Relaxed structures: HgMn3Te4

In HgMn3Te4, the spins of the Mn atoms were started parallel, alternating in sign from one plane of Mn to the next, or absent. Indices refer to the conventional cell of the ordered crystal (P-3m1). The atoms, the lattice and the sizes of the moments relaxed in each state.

HgMn3Te4 (P-3m1), spins ferromagnetic, relaxed in PBE (GPAW):
{"group": "P-3m1", "cell": {"a": 4.091, "c": 14.462}, "sites": [["Hg", "1a", 0, 0, 0], ["Mn", "1b", 0, 0, 0.5], ["Mn", "2c", 0, 0, 0.293], ["Te", "2d", "1/3", "2/3", 0.1975], ["Te", "2d", "1/3", "2/3", 0.5996]]}

HgMn3Te4 (started in P-3m1), spins alternating (10-10) planes, relaxed in PBE (GPAW):
{"group": "C2/m", "cell": {"a": 6.874, "b": 4.063, "c": 15.072, "beta": 100.36}, "sites": [["Hg", "2a", 0, 0, 0], ["Mn", "2d", 0, 0.5, 0.5], ["Mn", "4i", 0.0844, 0.5, 0.7154], ["Te", "4i", 0.126, 0, 0.3952], ["Te", "4i", 0.2087, 0.5, 0.1903]]}

HgMn3Te4 (P-3m1), no spin, relaxed in PBE (GPAW):
{"group": "P-3m1", "cell": {"a": 4.039, "c": 13.059}, "sites": [["Hg", "1a", 0, 0, 0], ["Mn", "1b", 0, 0, 0.5], ["Mn", "2c", 0, 0, 0.3193], ["Te", "2d", "1/3", "2/3", 0.2138], ["Te", "2d", "1/3", "2/3", 0.5972]]}
